Relaxed structures from a DFT study of Na on Sn's site in SnO (P4/nmm)

They can include metastable forms and reference structures, such as a clean host or a free molecule. Learned potentials proposed many of the starting structures, and made any amorphous part.

A periodic cell (NaO24Sn23, charge -1), relaxed in r2SCAN+rVV10:
48
Lattice="7.5891 -3.7946 4.7668 3.7946 7.5891 -4.7668 -3.7946 7.5891 4.7668" pbc="T T T"
Sn 2.832 2.816 -1.131
Sn 2.877 6.664 -1.132
Sn 6.651 6.697 -1.13
Sn 2.86 10.415 -1.132
O 0.968 2.966 -0.072
O 6.663 4.79 -0.051
O 0.951 14.113 -0.062
O 8.487 2.815 0.036
O 4.785 2.893 0.018
O 10.314 4.742 -0.042
O 2.907 4.794 -0.008
O 0.968 6.638 -0.033
O 4.771 6.677 0.041
O 0.956 10.441 -0.023
O 4.741 10.403 0.048
O 2.846 8.536 0.053
O 6.639 8.566 0.083
Na 0.957 0.955 1.007
Sn 4.722 0.952 1.14
Sn 0.963 4.722 1.12
Sn 4.775 4.757 1.143
Sn 8.552 4.756 1.134
Sn 0.954 12.358 1.134
Sn 0.935 8.537 1.161
Sn 4.744 8.546 1.23
Sn 6.678 -0.981 3.638
Sn 2.82 2.81 3.634
Sn 6.641 2.834 3.593
Sn 2.805 6.62 3.613
Sn -0.976 6.677 3.634
Sn 6.621 6.652 3.624
Sn 2.843 10.433 3.61
Sn 6.656 10.46 3.663
O 4.726 2.849 4.736
O 2.828 4.693 4.745
O -0.822 8.546 4.706
O 2.816 8.515 4.743
O 4.717 -0.888 4.777
O 6.625 0.978 4.774
O -0.911 4.697 4.752
O 6.635 4.742 4.764
O 0.96 6.596 4.798
O 4.704 6.612 4.768
O 6.593 8.509 4.809
Sn 4.769 0.968 5.939
Sn 0.941 4.733 5.933
Sn 4.732 4.73 5.908
Sn 4.705 8.524 5.926

A periodic cell (NaO24Sn23, charge +1), relaxed in r2SCAN+rVV10:
48
Lattice="7.5891 -3.7946 4.7668 3.7946 7.5891 -4.7668 -3.7946 7.5891 4.7668" pbc="T T T"
Sn 3.019 3.085 -1.366
Sn 6.513 6.735 -1.116
Sn 2.791 6.754 -1.077
Sn 2.877 10.41 -1.13
O 0.92 14.094 -0.168
O 4.748 2.903 -0.093
O 2.737 4.782 -0.077
O 0.924 10.508 -0.08
O 6.6 4.847 -0.026
O 10.328 4.816 -0.032
O 2.913 0.851 0.115
O 1.997 2.029 0.111
O 8.483 2.908 0.057
O 0.92 6.717 0.121
O 4.633 6.662 0.095
O 2.785 8.599 0.104
O 4.725 10.423 0.108
O 6.577 8.535 0.183
Sn 4.825 1.015 1.149
Sn 8.519 4.809 1.136
Sn 0.927 12.379 1.062
Sn 4.728 4.753 1.151
Sn 0.981 4.894 1.246
Sn 0.878 8.67 1.18
Na 0.766 0.674 1.267
Sn 4.69 8.575 1.303
Sn 6.501 -1.026 3.542
Sn 6.678 2.834 3.61
Sn -1.005 6.609 3.589
Sn 2.808 6.656 3.607
Sn 6.575 6.687 3.581
Sn 2.89 10.506 3.578
Sn 6.611 10.501 3.627
Sn 2.798 2.763 3.669
O 4.678 -0.845 4.629
O 4.808 2.741 4.736
O -0.893 4.729 4.722
O 2.823 4.696 4.724
O 6.619 4.791 4.718
O 2.844 8.579 4.697
O 6.864 0.771 4.758
O 4.671 6.634 4.76
O 0.927 6.709 4.778
O 6.545 8.549 4.764
Sn 4.771 0.915 5.92
Sn 4.737 4.734 5.877
Sn 0.944 4.777 5.906
Sn 4.708 8.563 5.905

A periodic cell (NaO50Sn49, charge -1), relaxed in r2SCAN+rVV10:
100
Lattice="0 -11.3837 4.7668 -7.5891 3.7946 9.5336 -11.3837 3.7946 -4.7668" pbc="T T T"
Sn -12.331 -0.961 -1.171
Sn -8.51 -0.96 -1.172
Sn -12.305 2.859 -1.13
Sn -8.543 2.86 -1.129
O -10.424 -4.616 -0.069
O -12.358 -2.806 0.022
O -8.488 -2.811 0.009
O -4.744 -2.84 -0.005
O -10.419 -0.951 -0.041
O -2.86 -0.972 0.03
O -6.607 -0.923 -0.004
O -12.314 0.961 -0.021
O -8.525 0.962 -0.019
O -4.719 0.972 -0.021
O -14.21 2.849 -0.03
O -10.424 2.848 0.059
Na -10.432 -6.639 1.013
Sn -6.667 -6.649 1.129
Sn -10.421 -2.858 1.121
Sn -10.42 0.919 1.144
Sn -14.223 0.957 1.138
Sn -6.611 0.961 1.131
Sn -2.811 0.965 1.131
Sn -2.854 -2.851 1.154
Sn -6.63 -2.833 1.152
Sn -14.24 4.741 1.16
Sn -0.911 -8.554 3.634
Sn -4.711 -8.513 3.6
Sn -12.31 -4.765 3.638
Sn -8.553 -4.757 3.637
Sn -4.745 -4.729 3.599
Sn -12.325 -0.946 3.597
Sn -8.536 -0.944 3.592
Sn -4.745 -0.943 3.597
Sn -12.312 2.838 3.617
Sn -8.531 2.848 3.621
Sn -16.112 2.859 3.615
O -1.061 -10.423 4.693
O -6.639 -8.52 4.743
O -14.212 -4.757 4.743
O -12.321 -2.861 4.739
O -8.549 -2.855 4.742
O -10.429 -0.951 4.749
O -18.024 6.516 4.698
O -2.859 -8.482 4.785
O -12.317 -6.645 4.824
O -8.537 -6.64 4.821
O -4.747 -6.609 4.762
O -10.43 -4.754 4.824
O -6.66 -4.735 4.752
O -2.852 -4.717 4.759
O -4.749 -2.832 4.771
O -6.649 -0.952 4.757
O -14.218 -0.949 4.763
O -12.315 0.943 4.762
O -8.534 0.948 4.759
O -4.746 0.945 4.76
O -16.116 0.959 4.771
O -14.199 2.833 4.756
O -10.417 2.839 4.774
O -6.639 2.848 4.77
O -16.085 4.708 4.788
O -12.31 4.722 4.765
Sn -6.623 -6.631 5.921
Sn -2.842 -6.619 5.918
Sn -14.224 -2.849 5.914
Sn -10.436 -2.83 5.92
Sn -6.648 -2.835 5.91
Sn -14.215 0.949 5.925
Sn -10.425 0.944 5.925
Sn -6.643 0.947 5.925
Sn -14.214 4.729 5.923
Sn -18.024 4.759 5.893
Sn -10.429 -6.644 5.988
Sn -4.743 -8.54 8.37
Sn -12.347 -4.757 8.386
Sn -16.154 -4.723 8.403
Sn -8.537 -4.73 8.394
Sn -4.738 -4.731 8.388
Sn -16.147 -0.977 8.403
Sn -12.36 -0.945 8.381
Sn -8.555 -0.933 8.382
Sn -12.298 2.851 8.38
Sn -8.507 2.879 8.405
O -8.531 -6.633 9.535
O -4.738 -6.64 9.529
O -10.439 -4.738 9.531
O -6.635 -4.732 9.54
O -16.006 -2.853 9.457
O -12.355 -2.855 9.509
O -8.545 -2.835 9.539
O -10.466 -0.958 9.526
O -6.641 -0.94 9.5
O -14.202 -4.792 9.55
O -14.21 -0.916 9.563
O -8.58 0.919 9.551
Sn -10.427 -6.638 10.698
Sn -6.634 -6.635 10.695
Sn -10.457 -2.843 10.682
Sn -6.638 -2.82 10.688

A periodic cell (NaO24Sn23, charge -1), relaxed in HSE06:
48
Lattice="7.5891 -3.7946 4.7668 3.7946 7.5891 -4.7668 -3.7946 7.5891 4.7668" pbc="T T T"
Sn 2.831 2.814 -1.133
Sn 2.864 6.653 -1.104
Sn 6.657 6.686 -1.102
Sn 2.849 10.423 -1.101
O 0.972 2.977 -0.071
O 0.95 14.102 -0.066
O 8.486 2.815 0.037
O 4.783 2.891 0.017
O 10.305 4.742 -0.046
O 2.908 4.787 -0.005
O 6.655 4.786 -0.05
O 0.961 6.643 -0.035
O 4.767 6.677 0.039
O 0.947 10.434 -0.025
O 4.742 10.405 0.046
O 2.846 8.533 0.051
O 6.642 8.567 0.078
Na 0.959 0.953 1.006
Sn 4.739 0.952 1.131
Sn 0.963 4.737 1.105
Sn 4.772 4.755 1.131
Sn 8.541 4.756 1.117
Sn 0.933 8.535 1.141
Sn 0.954 12.346 1.114
Sn 4.747 8.546 1.215
Sn 6.682 -0.978 3.643
Sn 6.641 2.833 3.602
Sn 2.807 6.621 3.62
Sn 6.617 6.65 3.636
Sn -0.975 6.675 3.647
Sn 2.843 10.431 3.628
Sn 2.829 2.82 3.658
Sn 6.655 10.459 3.669
O 4.73 2.852 4.737
O 2.828 4.698 4.747
O -0.807 8.547 4.705
O 2.822 8.513 4.741
O 4.722 -0.884 4.779
O 6.627 0.981 4.771
O -0.907 4.699 4.758
O 6.631 4.742 4.762
O 0.966 6.599 4.796
O 4.701 6.614 4.77
O 6.59 8.507 4.808
Sn 4.772 0.971 5.923
Sn 0.942 4.737 5.919
Sn 4.731 4.732 5.893
Sn 4.706 8.527 5.916

A periodic cell (NaO24Sn23, net moment 1 μB), relaxed in HSE06:
48
Lattice="7.5891 -3.7946 4.7668 3.7946 7.5891 -4.7668 -3.7946 7.5891 4.7668" pbc="T T T"
Sn 2.825 2.822 -1.113
Sn 2.855 6.644 -1.13
Sn 6.675 6.681 -1.119
Sn 2.84 10.431 -1.126
O 0.948 2.99 -0.082
O 10.284 4.739 -0.064
O 6.671 4.777 -0.051
O 0.944 14.099 -0.07
O 8.472 2.799 0.022
O 4.78 2.9 0.022
O 2.9 4.79 0.001
O 0.945 6.639 -0.036
O 4.769 6.674 0.005
O 2.834 8.527 0.019
O 0.949 10.437 -0.02
O 4.728 10.403 0.02
Na 0.943 0.957 0.974
Sn 4.731 0.957 1.131
Sn 0.948 4.735 1.104
Sn 8.545 4.743 1.116
Sn 4.775 4.767 1.124
Sn 0.938 8.537 1.129
Sn 0.946 12.351 1.114
Sn 4.741 8.544 1.176
Sn 2.835 2.836 3.642
Sn 6.626 2.836 3.61
Sn 2.786 6.615 3.629
Sn 6.619 6.651 3.631
Sn 2.832 10.431 3.626
Sn 6.656 -0.971 3.653
Sn -0.978 6.676 3.66
Sn 6.65 10.456 3.664
O 4.73 2.873 4.75
O 2.802 8.508 4.735
O -0.804 8.552 4.711
O 4.718 -0.889 4.804
O 2.853 0.986 4.817
O 6.61 0.989 4.773
O -0.913 4.705 4.752
O 2.825 4.706 4.76
O 6.645 4.746 4.759
O 0.947 6.598 4.811
O 4.692 6.614 4.751
O 6.59 8.501 4.8
Sn 4.758 0.977 5.926
Sn 0.933 4.725 5.919
Sn 4.737 4.745 5.897
Sn 4.701 8.522 5.898

A periodic cell (NaO24Sn23, charge +1), relaxed in HSE06:
48
Lattice="7.5891 -3.7946 4.7668 3.7946 7.5891 -4.7668 -3.7946 7.5891 4.7668" pbc="T T T"
Sn 3.036 3.093 -1.342
Sn 2.79 6.743 -1.066
Sn 6.522 6.723 -1.102
Sn 2.864 10.432 -1.118
O 0.915 14.073 -0.17
O 4.757 2.911 -0.093
O 2.728 4.78 -0.075
O 10.3 4.82 -0.05
O 0.92 10.506 -0.079
O 6.603 4.849 -0.02
O 2.926 0.842 0.124
O 2.038 1.994 0.105
O 8.479 2.908 0.06
O 0.921 6.718 0.113
O 4.63 6.658 0.087
O 2.786 8.601 0.084
O 4.722 10.43 0.093
O 6.575 8.541 0.164
Sn 4.84 1.008 1.131
Sn 4.739 4.759 1.143
Sn 8.52 4.797 1.126
Sn 0.92 12.367 1.051
Sn 0.969 4.912 1.23
Sn 0.882 8.665 1.16
Na 0.754 0.676 1.267
Sn 4.691 8.584 1.274
Sn 6.478 -1.013 3.552
Sn 6.669 2.839 3.624
Sn -1 6.603 3.608
Sn 2.812 6.655 3.623
Sn 6.567 6.684 3.6
Sn 2.896 10.505 3.589
Sn 6.607 10.497 3.637
Sn 2.803 2.788 3.676
O 4.673 -0.831 4.635
O 4.812 2.738 4.739
O -0.889 4.735 4.733
O 2.828 4.693 4.734
O 6.613 4.791 4.721
O 2.848 8.581 4.688
O 6.879 0.761 4.755
O 4.665 6.634 4.77
O 0.945 6.7 4.788
O 6.536 8.54 4.769
Sn 4.755 0.925 5.91
Sn 4.736 4.746 5.877
Sn 0.95 4.773 5.899
Sn 4.7 8.564 5.897

A periodic cell (NaO24Sn23, charge -1), relaxed in DD-RSH-CAM:
48
Lattice="7.5891 -3.7946 4.7668 3.7946 7.5891 -4.7668 -3.7946 7.5891 4.7668" pbc="T T T"
Sn 2.831 2.814 -1.098
Sn 2.871 6.658 -1.095
Sn 6.655 6.688 -1.095
Sn 2.854 10.422 -1.096
O 0.969 2.985 -0.071
O 0.95 14.091 -0.065
O 8.482 2.817 0.038
O 4.79 2.895 0.018
O 10.295 4.742 -0.046
O 2.907 4.8 -0.003
O 6.658 4.793 -0.047
O 0.967 6.644 -0.035
O 4.77 6.679 0.039
O 2.846 8.536 0.05
O 0.953 10.436 -0.024
O 4.743 10.405 0.044
O 2.887 12.279 -0.003
O 6.641 8.568 0.073
Na 0.958 0.952 0.98
Sn 4.737 0.95 1.108
Sn 0.959 4.735 1.091
Sn 4.771 4.756 1.113
Sn 8.543 4.756 1.107
Sn 0.935 8.536 1.125
Sn 0.95 12.346 1.107
Sn 4.749 8.548 1.195
Sn 6.639 2.834 3.622
Sn 2.809 6.621 3.644
Sn 2.845 10.434 3.643
Sn 6.679 -0.979 3.669
Sn 2.826 2.818 3.666
Sn 6.619 6.649 3.654
Sn -0.976 6.672 3.668
Sn 6.656 10.46 3.691
O 4.724 2.852 4.737
O 2.829 4.691 4.747
O -0.801 8.544 4.702
O 2.822 8.514 4.741
O 4.712 -0.885 4.78
O 6.623 0.985 4.772
O 6.632 4.743 4.764
O 0.968 6.592 4.796
O 4.703 6.61 4.771
O 6.59 8.504 4.806
Sn 4.768 0.969 5.905
Sn 0.943 4.734 5.903
Sn 4.733 4.731 5.875
Sn 4.708 8.528 5.892

A periodic cell (NaO24Sn23, net moment 1 μB), relaxed in DD-RSH-CAM:
48
Lattice="7.5891 -3.7946 4.7668 3.7946 7.5891 -4.7668 -3.7946 7.5891 4.7668" pbc="T T T"
Sn 2.823 2.82 -1.091
Sn 2.856 6.646 -1.113
Sn 6.671 6.68 -1.101
Sn 2.841 10.43 -1.107
O 0.948 3 -0.08
O 10.273 4.74 -0.062
O 0.945 14.088 -0.069
O 8.47 2.801 0.02
O 4.782 2.898 0.02
O 2.899 4.793 -0.001
O 6.669 4.776 -0.049
O 0.946 6.641 -0.037
O 4.768 6.673 0.008
O 2.834 8.527 0.021
O 0.95 10.435 -0.021
O 4.729 10.404 0.021
Na 0.943 0.957 0.933
Sn 4.735 0.957 1.118
Sn 0.948 4.74 1.09
Sn 8.54 4.744 1.103
Sn 4.771 4.764 1.106
Sn 0.938 8.537 1.111
Sn 0.944 12.347 1.101
Sn 4.742 8.545 1.158
Sn 6.626 2.837 3.626
Sn 2.79 6.616 3.646
Sn 6.618 6.648 3.647
Sn 2.832 10.431 3.642
Sn 6.658 -0.972 3.675
Sn 2.834 2.835 3.659
Sn -0.98 6.675 3.682
Sn 6.652 10.459 3.686
O 4.729 2.872 4.749
O 2.803 8.509 4.737
O -0.793 8.551 4.711
O 4.714 -0.89 4.801
O 2.853 0.986 4.816
O 6.611 0.992 4.772
O -0.913 4.702 4.754
O 2.825 4.706 4.758
O 6.645 4.745 4.76
O 0.95 6.6 4.808
O 4.693 6.614 4.753
O 6.591 8.499 4.797
Sn 4.758 0.975 5.906
Sn 0.934 4.728 5.899
Sn 4.736 4.744 5.879
Sn 4.705 8.525 5.879

A periodic cell (NaO24Sn23, charge +1), relaxed in DD-RSH-CAM:
48
Lattice="7.5891 -3.7946 4.7668 3.7946 7.5891 -4.7668 -3.7946 7.5891 4.7668" pbc="T T T"
Sn 3.045 3.094 -1.316
Sn 2.806 6.744 -1.057
Sn 6.529 6.728 -1.088
Sn 2.864 10.435 -1.107
O 0.909 14.075 -0.166
O 4.762 2.907 -0.083
O 2.736 4.785 -0.076
O 0.925 10.517 -0.071
O 10.277 4.806 -0.048
O 6.611 4.85 -0.022
O 2.098 1.942 0.108
O 8.467 2.894 0.061
O 0.931 6.729 0.1
O 4.642 6.661 0.083
O 2.791 8.603 0.073
O 4.72 10.434 0.081
O 6.565 8.55 0.154
Sn 0.916 12.377 1.045
Sn 4.844 0.986 1.119
Sn 4.751 4.768 1.124
Sn 8.516 4.784 1.121
Sn 0.893 8.67 1.138
Na 0.756 0.687 1.229
Sn 0.955 4.929 1.2
Sn 4.691 8.592 1.247
Sn 6.462 -1.003 3.581
Sn 6.657 2.855 3.643
Sn -1.002 6.595 3.629
Sn 2.809 6.65 3.637
Sn 6.567 6.693 3.624
Sn 2.889 10.495 3.606
Sn 6.603 10.493 3.647
Sn 2.801 2.793 3.687
O 4.668 -0.824 4.652
O 4.802 2.747 4.734
O -0.89 4.735 4.736
O 2.825 4.689 4.732
O 6.612 4.803 4.732
O 2.841 8.572 4.689
O 6.853 0.79 4.752
O 4.66 6.631 4.771
O 0.96 6.674 4.79
O 6.529 8.539 4.781
O -0.833 8.401 4.889
Sn 4.726 0.943 5.897
Sn 4.728 4.747 5.859
Sn 0.95 4.763 5.885
Sn 4.695 8.558 5.889
